Tetragonal Sr2Mn2ZnAs3 from first principles

This crystal was built from Sr2Mn2ZnBi3 (I4mm; itself made from SrMnBi2 by substitution) by replacing Bi by As.

Structure relaxed by PBEsol in a DFT program. Also run on that structure: r2SCAN. Relaxed separately: the machine-learned potential SevenNet-0.

Computing times, on virtual CPUs of a shared Intel Xeon (Granite Rapids) server
Method | k-points | One run
PBEsol | 9×9×9 | 2.1 min on 4 CPUs
r2SCAN | 9×9×9 | 6.4 min on 2 CPUs
SevenNet-0 | n/a | under 1 s on 1 CPU
One run is the wall time to compute the 8-atom cell from scratch, at fixed geometry with those k-points, plus any analysis of its bands, orbitals and charges, which differs between methods.

A machine-learned potential finds that this structure, once disturbed, distorts and gains at least 24 meV per atom. The density of states is a broadened average over interpolated bands, and can be 20% or more from the value at the Fermi level itself. The formation energy's elemental references include antiferromagnetic fcc Mn. Bulk Sr2Mn2ZnAs3 was computed with parallel spins. At its relaxed geometry under PBEsol, the lower of two antiparallel starts ends about 45 meV per magnetic atom lower, so the moment, gap and stability given are not the ground state's.

data_Sr2Mn2ZnAs3
_symmetry_space_group_name_H-M 'I4mm'
_symmetry_Int_Tables_number 107
_cell_length_a 3.953
_cell_length_b 3.953
_cell_length_c 21.961
_cell_angle_alpha 90
_cell_angle_beta 90
_cell_angle_gamma 90
loop_
_atom_site_label
_atom_site_fract_x
_atom_site_fract_y
_atom_site_fract_z
Mn1 0 0.5 0.2525
Zn1 0 0 0.6858
Sr1 0 0 0.11
Sr2 0 0 0.8867
As1 0 0.5 0.4985
As2 0 0 0.3156

Formation energy (eV/atom): PBEsol gives −0.309, SevenNet-0 gives −0.408
Spin moment per atom (μB): PBEsol gives 0.69, r2SCAN gives 0.81
Volume per atom (Å³): PBEsol gives 21.45, SevenNet-0 gives 21.63
Density of states at E_F (states/eV per atom): PBEsol gives 0.60, r2SCAN gives 0.42

It has no band gap in PBEsol.

At 0 K, SevenNet-0 finds it unstable, with imaginary vibration at the zone centre (down to 144i cm⁻¹).